Relaxed structures: HfZrO4

In HfZrO4, every Zr atom was replaced by Ti, Ge or Sn. Each began in the structure of HfZrO4, and the atoms and the lattice relaxed within its symmetry.

HfGeO4 (P-4m2), held on the lattice of HfZrO4, relaxed in PBE (VASP):
{"group": "P-4m2", "cell": {"a": 3.605, "c": 5.255}, "sites": [["Ge", "1a", 0, 0, 0], ["Hf", "1c", 0.5, 0.5, 0.5], ["O", "2g", 0, 0.5, 0.1638], ["O", "2g", 0, 0.5, 0.6739]]}
